Crystal record: La2Pd7Ni2Sb3 (Cmcm)

The starting structure is that of Ce2Pd9Sb3 (Cmcm), with the Pd on one of its sites replaced by Ni, and Ce replaced by La.

VASP relaxed the atoms and the lattice in PBE, with PBE PAW potentials (Ni_pv, Pd, Sb, La), a 520 eV cutoff, Gaussian smearing of 0.1 eV and 4×4×3 k-points along the computed cell's own vectors. The spins are collinear and spin–orbit coupling is left out, so no moment has an orbital part. An atom's moment is the part within a sphere round it, so the atoms' moments needn't add up to the cell's.

Computing times, on virtual CPUs of a shared Intel Xeon server
Method | k-points | Work | Runs | Total CPU time
PBE (VASP) | 4×4×3 | 1 cell of 28 atoms, relaxed | 4 | 7.6 h
A total includes any relaxation, mostly from another method's geometry, and further runs for band edges, spin states, other properties or references, whose cells and meshes can differ.

The PBE formation energy is against the pure elements, each relaxed by the same method, and has no fitted corrections. In a test on known compounds, such values lay typically 0.05 eV per atom from measured enthalpies, and over 0.18 in one case of ten. It doesn't show whether the crystal is stable against other compounds.

Net spin moment of the 28-atom cell: PBE gives 0.00 μB
Formation energy: PBE gives −0.635 eV/atom
Volume: PBE gives 18.83 Å³ per atom

In PBE the state given has no atom with a moment of 0.1 μB or more, and no gap or one of under 0.1 eV. Its spins started with sizes of 1.5 μB on Ni. The crystal was first relaxed from a start with parallel spins, and two other patterns of signs were then tried at that geometry. Both ended with much the same moments as the first. An order that wasn't tried may lie lower. The relaxation kept the symmetry of the atoms and their starting spins. Any distortions of under 0.02 Å were then averaged out.

The crystal is orthorhombic (Cmcm). Its 28-atom cell in fractional coordinates:
a, b, c = 7.931, 7.931, 9.658 Å; α, β, γ = 90°, 90°, 60.21°
Ni 0.6636 0.3364 0.0013
Ni 0.6636 0.3364 0.4987
Ni 0.3364 0.6636 0.9987
Ni 0.3364 0.6636 0.5013
Pd 0.3579 0.4462 0.75
Pd 0.6421 0.5538 0.25
Pd 0.5538 0.6421 0.75
Pd 0.6619 0.9959 0.0813
Pd 0.3381 0.0041 0.5813
Pd 0.0041 0.3381 0.4187
Pd 0.9959 0.6619 0.9187
Pd 0.3381 0.0041 0.9187
Pd 0.6619 0.9959 0.4187
Pd 0.9959 0.6619 0.5813
Pd 0.1386 0.8614 0.75
Pd 0.0041 0.3381 0.0813
Pd 0.8614 0.1386 0.25
Pd 0.4462 0.3579 0.25
Sb 0 0 0.5
Sb 0.6678 0.6678 0
Sb 0.3322 0.3322 0.5
Sb 0.3322 0.3322 0
Sb 0 0 0
Sb 0.6678 0.6678 0.5
La 0.9799 0.3284 0.75
La 0.0201 0.6716 0.25
La 0.6716 0.0201 0.75
La 0.3284 0.9799 0.25

Spin moments in μB, in the same order of atoms:
PBE: 0.00 0.00 0.00 0.00 0.00 0.00 0.00 0.00 0.00 0.00 0.00 0.00 0.00 0.00 0.00 0.00 0.00 0.00 0.00 0.00 0.00 0.00 0.00 0.00 0.00 0.00 0.00 0.00